Relaxed structures: HfZrNi2Ge2

In HfZrNi2Ge2, every Hf atom was replaced by Ti or Nb. Each began in the structure of HfZrNi2Ge2, and the atoms and the lattice relaxed within its symmetry.

ZrTiNi2Ge2 (Pmn21), relaxed in PBEsol (VASP):
{"group": "Pmn2_1", "cell": {"a": 3.785, "b": 6.351, "c": 7.194}, "sites": [["Ge", "2a", 0, 0.0232, 0.1172], ["Ge", "2a", 0, 0.5035, 0.3792], ["Ni", "2a", 0, 0.3943, 0.0604], ["Ni", "2a", 0, 0.8848, 0.4408], ["Ti", "2a", 0, 0.7741, 0.8133], ["Zr", "2a", 0, 0.2682, 0.689]]}

ZrNbNi2Ge2 (Pmn21), relaxed in PBEsol (VASP):
{"group": "Pmn2_1", "cell": {"a": 3.812, "b": 6.356, "c": 7.202}, "sites": [["Ge", "2a", 0, 0.0284, 0.1127], ["Ge", "2a", 0, 0.5145, 0.3839], ["Nb", "2a", 0, 0.7722, 0.8143], ["Ni", "2a", 0, 0.4029, 0.0647], ["Ni", "2a", 0, 0.8942, 0.436], ["Zr", "2a", 0, 0.2661, 0.6884]]}

ZrTiNi2Ge2 (Pmn21), held on the lattice of HfZrNi2Ge2, relaxed in r2SCAN (VASP):
{"group": "Pmn2_1", "cell": {"a": 3.863, "b": 6.52, "c": 7.293}, "sites": [["Ge", "2a", 0, 0.0224, 0.1147], ["Ge", "2a", 0, 0.5039, 0.3809], ["Ni", "2a", 0, 0.3915, 0.0617], ["Ni", "2a", 0, 0.8819, 0.4414], ["Ti", "2a", 0, 0.7716, 0.8103], ["Zr", "2a", 0, 0.2664, 0.691]]}

ZrTiNi2Ge2 (Pmn21), held on the lattice of HfZrNi2Ge2, relaxed in PBEsol (VASP):
{"group": "Pmn2_1", "cell": {"a": 3.841, "b": 6.474, "c": 7.266}, "sites": [["Ge", "2a", 0, 0.0227, 0.1163], ["Ge", "2a", 0, 0.5041, 0.3799], ["Ni", "2a", 0, 0.3927, 0.0606], ["Ni", "2a", 0, 0.8831, 0.4415], ["Ti", "2a", 0, 0.7725, 0.8116], ["Zr", "2a", 0, 0.2672, 0.69]]}
